Relaxed structures: Ti3Mo3C4Si2

Biaxial strain was applied to Ti3Mo3C4Si2 in the (0001) plane. Positive strain is tensile. The atoms and the rest of the lattice relaxed, so that the only stress is the imposed one.

Ti3Mo3C4Si2 (P3m1), -0.8% biaxial strain in the (0001) plane, relaxed in PBEsol (GPAW):
{"group": "P3m1", "cell": {"a": 3.015, "c": 17.647}, "sites": [["C", "1b", "1/3", "2/3", 0.0734], ["C", "1b", "1/3", "2/3", 0.4282], ["C", "1c", "2/3", "1/3", 0.5719], ["C", "1c", "2/3", "1/3", 0.9257], ["Mo", "1a", 0, 0, 0.9965], ["Mo", "1b", "1/3", "2/3", 0.638], ["Mo", "1c", "2/3", "1/3", 0.1413], ["Si", "1a", 0, 0, 0.2506], ["Si", "1a", 0, 0, 0.7474], ["Ti", "1a", 0, 0, 0.5008], ["Ti", "1b", "1/3", "2/3", 0.8622], ["Ti", "1c", "2/3", "1/3", 0.3638]]}

Ti3Mo3C4Si2 (P3m1), +0.8% biaxial strain in the (0001) plane, relaxed in PBEsol (GPAW):
{"group": "P3m1", "cell": {"a": 3.064, "c": 17.378}, "sites": [["C", "1b", "1/3", "2/3", 0.0734], ["C", "1b", "1/3", "2/3", 0.4281], ["C", "1c", "2/3", "1/3", 0.5729], ["C", "1c", "2/3", "1/3", 0.9254], ["Mo", "1a", 0, 0, 0.9962], ["Mo", "1b", "1/3", "2/3", 0.6385], ["Mo", "1c", "2/3", "1/3", 0.141], ["Si", "1a", 0, 0, 0.2501], ["Si", "1a", 0, 0, 0.7471], ["Ti", "1a", 0, 0, 0.5017], ["Ti", "1b", "1/3", "2/3", 0.8616], ["Ti", "1c", "2/3", "1/3", 0.3641]]}

Ti3Mo3C4Si2 (P3m1), +1.6% biaxial strain in the (0001) plane, relaxed in PBEsol (GPAW):
{"group": "P3m1", "cell": {"a": 3.088, "c": 17.239}, "sites": [["C", "1b", "1/3", "2/3", 0.0734], ["C", "1b", "1/3", "2/3", 0.4279], ["C", "1c", "2/3", "1/3", 0.5733], ["C", "1c", "2/3", "1/3", 0.9254], ["Mo", "1a", 0, 0, 0.9963], ["Mo", "1b", "1/3", "2/3", 0.6386], ["Mo", "1c", "2/3", "1/3", 0.1407], ["Si", "1a", 0, 0, 0.2497], ["Si", "1a", 0, 0, 0.7471], ["Ti", "1a", 0, 0, 0.502], ["Ti", "1b", "1/3", "2/3", 0.8614], ["Ti", "1c", "2/3", "1/3", 0.3641]]}

Ti3Mo3C4Si2 (P3m1), +1.6% biaxial strain in the (0001) plane, other dimensions held, relaxed in PBEsol (GPAW):
{"group": "P3m1", "cell": {"a": 3.088, "c": 17.513}, "sites": [["C", "1b", "1/3", "2/3", 0.0733], ["C", "1b", "1/3", "2/3", 0.4282], ["C", "1c", "2/3", "1/3", 0.573], ["C", "1c", "2/3", "1/3", 0.926], ["Mo", "1a", 0, 0, 0.9964], ["Mo", "1b", "1/3", "2/3", 0.6378], ["Mo", "1c", "2/3", "1/3", 0.1401], ["Si", "1a", 0, 0, 0.2494], ["Si", "1a", 0, 0, 0.7467], ["Ti", "1a", 0, 0, 0.5019], ["Ti", "1b", "1/3", "2/3", 0.8624], ["Ti", "1c", "2/3", "1/3", 0.3647]]}
